Relaxed structures: Y2Sc5AlN8

In Y2Sc5AlN8, one N atom in 16 (next to 4 Sc and 2 Y) was replaced by C, O or P. All runs used one cell of 32 atoms, in which the atoms and the lattice relaxed.

Y2Sc5AlN8 (C2/m), relaxed in r2SCAN:
{"group": "C2/m", "cell": {"a": 10.107, "b": 4.608, "c": 9.207, "beta": 117.15}, "sites": [["Al", "2b", 0, 0.5, 0], ["N", "2a", 0, 0, 0], ["N", "2c", 0, 0, 0.5], ["N", "4i", 0.0022, 0.5, 0.7529], ["N", "4i", 0.2275, 0.5, 0.1139], ["N", "4i", 0.2442, 0.5, 0.6223], ["Sc", "2d", 0, 0.5, 0.5], ["Sc", "4i", 0.2464, 0, 0.1245], ["Sc", "4i", 0.2467, 0.5, 0.3739], ["Y", "4i", 0.0052, 0, 0.7543]]}

Y2Sc5AlN8 (C2/m), relaxed in PBEsol:
{"group": "C2/m", "cell": {"a": 10.053, "b": 4.575, "c": 9.145, "beta": 117.1}, "sites": [["Al", "2b", 0, 0.5, 0], ["N", "2a", 0, 0, 0], ["N", "2c", 0, 0, 0.5], ["N", "4i", 0.0021, 0.5, 0.7522], ["N", "4i", 0.2289, 0.5, 0.1146], ["N", "4i", 0.2445, 0.5, 0.6224], ["Sc", "2d", 0, 0.5, 0.5], ["Sc", "4i", 0.2467, 0, 0.1248], ["Sc", "4i", 0.2471, 0.5, 0.3743], ["Y", "4i", 0.0052, 0, 0.7542]]}

Y2Sc5AlN8 (C2/m), relaxed in revPBE0:
{"group": "C2/m", "cell": {"a": 10.117, "b": 4.615, "c": 9.22, "beta": 117.16}, "sites": [["Al", "2b", 0, 0.5, 0], ["N", "2a", 0, 0, 0], ["N", "2c", 0, 0, 0.5], ["N", "4i", 0.0021, 0.5, 0.7529], ["N", "4i", 0.2282, 0.5, 0.1142], ["N", "4i", 0.2441, 0.5, 0.6224], ["Sc", "2d", 0, 0.5, 0.5], ["Sc", "4i", 0.2465, 0, 0.1243], ["Sc", "4i", 0.2467, 0.5, 0.3736], ["Y", "4i", 0.0046, 0, 0.7542]]}

C substituting for N (next to 4 Sc and 2 Y) in Y2Sc5AlN8 (C2/m), 1 in 16, spin-polarized, relaxed in r2SCAN:
32
Lattice="5.0692 -2.3172 -0.012 0.9489 2.3173 8.1706 -5.0694 -6.9519 0.012" pbc="T T T"
Al 0 -6.952 0
Al 0 -2.317 0
N 5.058 -2.308 0.001
N -3.226 -4.637 0.937
N 1.833 -2.315 0.923
Sc -3.073 -6.947 1.034
Sc 1.997 -4.639 1.016
N -1.043 -6.947 2.006
Y -1.059 -4.639 2
N -1.046 -2.322 2.001
Y 4.01 -2.312 1.991
Sc 0.926 -2.317 3.03
Sc 0.955 -6.952 3.052
N 1.026 -4.659 3.072
N 1.028 0.025 3.079
Sc -2.056 -6.913 4.092
N -2.06 -4.635 4.091
Sc -2.065 -2.356 4.091
C 3.009 -2.317 4.079
N -0.078 -6.927 5.098
Sc -0.006 -4.635 5.118
N -0.079 -2.342 5.092
Sc 0.023 0 5.141
Y -3.062 -4.63 6.182
N 1.992 -4.639 6.164
Y 2.008 -2.322 6.167
N 1.995 0.004 6.169
Sc -1.048 -2.322 7.148
Sc 4.021 0.005 7.143
N -0.895 -4.632 7.246
N 4.185 -2.32 7.236
N 0.96 -2.326 8.158

C substituting for N (next to 4 Sc and 2 Y) in Y2Sc5AlN8 (C2/m), 1 in 16, spin-polarized, relaxed in PBEsol:
32
Lattice="5.0409 -2.2969 -0.0145 0.9393 2.2969 8.1256 -5.0413 -6.8917 0.0149" pbc="T T T"
Al 0 -6.891 0
Al 0 -2.297 0
N 5.034 -2.295 -0.009
N -3.197 -4.596 0.94
N 1.836 -2.296 0.919
Sc -3.052 -6.891 1.031
Sc 1.986 -4.595 1.015
N -1.034 -6.887 1.996
Y -1.057 -4.597 1.996
N -1.041 -2.302 2
Y 3.991 -2.294 1.974
Sc 0.951 -6.893 3.038
Sc 0.932 -2.296 3.023
N 1.017 -4.614 3.057
N 1.025 0.02 3.055
Sc -2.049 -6.867 4.071
N -2.051 -4.595 4.07
Sc -2.054 -2.322 4.07
C 2.99 -2.297 4.056
N -0.078 -6.872 5.069
Sc -0.013 -4.593 5.088
N -0.086 -2.318 5.071
Sc 0.007 -0.001 5.103
Y -3.045 -4.592 6.145
N 1.973 -4.599 6.13
Y 1.989 -2.3 6.137
N 1.98 0.004 6.126
Sc -1.051 -2.298 7.109
Sc 3.994 0.001 7.096
N -0.905 -4.593 7.2
N 4.144 -2.299 7.192
N 0.946 -2.299 8.12

C substituting for N (next to 4 Sc and 2 Y) in Y2Sc5AlN8 (C2/m), 1 in 16, spin-polarized, relaxed in revPBE0:
32
Lattice="5.0745 -2.3204 -0.0137 0.9472 2.3207 8.1815 -5.0748 -6.9618 0.0136" pbc="T T T"
Al 0 -6.962 0
Al 0 -2.321 0
N 5.064 -2.31 0
N -3.225 -4.643 0.94
N 1.839 -2.318 0.927
Sc -3.079 -6.956 1.035
Sc 1.997 -4.646 1.015
N -1.047 -6.958 2.015
Y -1.057 -4.646 2.003
N -1.048 -2.325 2.007
Y 4.016 -2.315 1.992
Sc 0.922 -2.321 3.03
Sc 0.953 -6.961 3.054
N 1.026 -4.667 3.074
N 1.025 0.026 3.084
Sc -2.059 -6.918 4.097
N -2.064 -4.641 4.097
Sc -2.069 -2.365 4.098
C 3.011 -2.32 4.084
N -0.079 -6.936 5.107
Sc -0.007 -4.641 5.127
N -0.078 -2.347 5.098
Sc 0.025 0 5.151
Y -3.07 -4.636 6.192
N 1.994 -4.645 6.166
Y 2.006 -2.326 6.176
N 1.995 0.004 6.174
Sc -1.048 -2.326 7.16
N 4.182 -2.323 7.241
Sc 4.024 0.005 7.153
N -0.903 -4.639 7.255
N 0.958 -2.33 8.167

O substituting for N (next to 4 Sc and 2 Y) in Y2Sc5AlN8 (C2/m), 1 in 16, relaxed in r2SCAN:
32
Lattice="5.0501 -2.3026 -0.0279 0.9201 2.3038 8.1639 -5.0508 -6.9094 0.0271" pbc="T T T"
Al -0.001 -6.909 -0.001
Al 0 -2.303 0
N 5.041 -2.307 -0.012
N -3.231 -4.607 0.943
N 1.826 -2.301 0.931
Sc -3.078 -6.908 1.038
Sc 1.972 -4.607 1.008
N -1.056 -6.912 2.047
Y -1.069 -4.609 1.997
N -1.039 -2.299 2.034
Y 3.976 -2.298 1.984
Sc 0.936 -6.909 3.048
Sc 0.897 -2.302 3.026
N 1.03 -4.595 3.079
N 1.011 -0.012 3.098
Sc -2.059 -6.841 4.091
N -2.066 -4.606 4.095
Sc -2.072 -2.371 4.099
O 2.985 -2.302 4.068
N -0.111 -6.92 5.084
Sc -0.017 -4.605 5.115
N -0.091 -2.29 5.065
Sc 0.023 0 5.138
N 1.975 -4.602 6.115
N 1.959 -0.003 6.13
Y -3.062 -4.602 6.194
Y 1.994 -2.307 6.152
Sc 3.998 0.002 7.128
N -0.9 -4.605 7.248
Sc -1.053 -2.304 7.153
N 4.144 -2.304 7.205
N 0.929 -2.298 8.148

O substituting for N (next to 4 Sc and 2 Y) in Y2Sc5AlN8 (C2/m), 1 in 16, relaxed in PBEsol:
32
Lattice="5.023 -2.286 -0.0246 0.9204 2.2875 8.1127 -5.0237 -6.8596 0.0234" pbc="T T T"
Al -0.001 -6.859 -0.001
Al 0 -2.286 0
N 5.014 -2.291 -0.009
N -3.201 -4.573 0.94
N 1.828 -2.285 0.931
Sc -3.06 -6.858 1.031
Sc 1.963 -4.573 1.004
N -1.049 -6.862 2.037
Y -1.062 -4.576 1.984
N -1.034 -2.283 2.025
Y 3.955 -2.282 1.975
Sc 0.936 -6.859 3.032
Sc 0.899 -2.286 3.011
N 1.024 -4.562 3.059
N 1.006 -0.011 3.078
O 2.972 -2.286 4.044
Sc -2.045 -6.795 4.064
N -2.052 -4.572 4.068
Sc -2.058 -2.35 4.071
N -0.086 -2.274 5.034
N -0.105 -6.869 5.052
Sc -0.017 -4.572 5.079
Sc 0.021 0.001 5.101
N 1.968 -4.569 6.074
Y 1.988 -2.289 6.112
N 1.954 -0.002 6.087
Y -3.042 -4.569 6.151
Sc -1.044 -2.287 7.105
Sc 3.98 0.002 7.084
N -0.903 -4.572 7.195
N 4.115 -2.287 7.156
N 0.929 -2.281 8.096

P substituting for N (next to 4 Sc and 2 Y) in Y2Sc5AlN8 (C2/m), 1 in 16, relaxed in r2SCAN:
32
Lattice="5.1087 -2.3307 -0.0594 0.8756 2.3206 8.3226 -5.1086 -6.9919 0.0707" pbc="T T T"
Al 0 -6.992 0.008
Al 0 -2.331 0.003
N -0.028 -4.681 0.054
N 1.797 -2.334 0.915
N -3.279 -4.658 0.99
Sc -3.114 -6.987 1.079
Sc 1.966 -4.663 1.096
Y 4.043 -2.314 1.834
N -1.106 -2.342 2.049
N -1.074 -6.983 2.057
Y -1.115 -4.67 2.058
Sc 0.803 -2.3 3.027
Sc 0.895 -7.009 3.104
N 0.987 -4.712 3.127
N 1.02 0.037 3.081
P 2.992 -2.336 4.134
Sc -2.102 -6.861 4.171
N -2.116 -4.666 4.199
Sc -2.131 -2.472 4.228
N -0.111 -6.951 5.213
Sc -0.019 -4.654 5.235
N -0.145 -2.377 5.247
Sc 0.073 -0.041 5.301
Y -3.118 -4.663 6.341
N 1.95 -4.681 6.283
N 1.982 0.001 6.279
Y 1.941 -2.357 6.435
Sc 4.019 -0.008 7.172
Sc -1.118 -2.346 7.32
N -0.954 -4.675 7.408
N 4.187 -2.337 7.353
N -4.205 -4.652 8.345

P substituting for N (next to 4 Sc and 2 Y) in Y2Sc5AlN8 (C2/m), 1 in 16, relaxed in PBEsol:
32
Lattice="5.0789 -2.313 -0.0524 0.8818 2.3045 8.2594 -5.0793 -6.9399 0.0622" pbc="T T T"
Al 0 -6.94 0.007
Al 0 -2.313 0.002
N -0.029 -4.624 0.053
N 1.808 -2.316 0.915
N -3.249 -4.623 0.983
Sc -3.088 -6.941 1.067
Sc 1.959 -4.622 1.086
Y 4.028 -2.299 1.829
N -1.062 -6.932 2.035
Y -1.109 -4.635 2.043
N -1.102 -2.323 2.042
Sc 0.802 -2.289 3.015
Sc 0.898 -6.955 3.083
N 0.982 -4.67 3.106
N 1.015 0.035 3.065
Sc -2.086 -6.81 4.141
P 2.98 -2.317 4.106
N -2.099 -4.631 4.163
Sc -2.112 -2.451 4.185
N -0.1 -6.905 5.169
Sc -0.017 -4.619 5.191
N -0.133 -2.357 5.199
Sc 0.079 -0.033 5.25
N 1.943 -4.643 6.239
N 1.984 0.001 6.223
Y -3.089 -4.627 6.283
Y 1.932 -2.336 6.383
Sc 4.002 -0.012 7.126
N -0.949 -4.638 7.344
Sc -1.109 -2.321 7.26
N 4.153 -2.319 7.297
N -4.168 -4.638 8.273

P substituting for N (next to 4 Sc and 2 Y) in Y2Sc5AlN8 (C2/m), 1 in 16, relaxed in revPBE0:
32
Lattice="5.1138 -2.3345 -0.0612 0.8734 2.3239 8.336 -5.1132 -7.0023 0.0727" pbc="T T T"
Al 0 -7.003 0.009
Al 0 -2.334 0.003
N -0.026 -4.688 0.053
N 1.805 -2.337 0.917
N -3.275 -4.665 0.995
Sc -3.114 -6.997 1.08
Sc 1.972 -4.671 1.095
Y 4.053 -2.316 1.839
N -1.074 -6.993 2.059
Y -1.109 -4.678 2.061
N -1.102 -2.346 2.053
Sc 0.804 -2.302 3.025
Sc 0.896 -7.02 3.105
N 0.99 -4.722 3.13
N 1.023 0.038 3.083
P 2.994 -2.339 4.14
Sc -2.105 -6.869 4.178
N -2.12 -4.673 4.207
Sc -2.135 -2.478 4.237
N -0.115 -6.959 5.224
Sc -0.022 -4.661 5.248
N -0.149 -2.382 5.259
Sc 0.069 -0.043 5.316
N 1.948 -4.688 6.294
N 1.976 0.001 6.289
Y -3.131 -4.669 6.353
Y 1.935 -2.363 6.441
Sc 4.016 -0.008 7.186
Sc -1.125 -2.35 7.334
N -0.965 -4.682 7.419
N 4.182 -2.342 7.363
N -4.214 -4.659 8.361
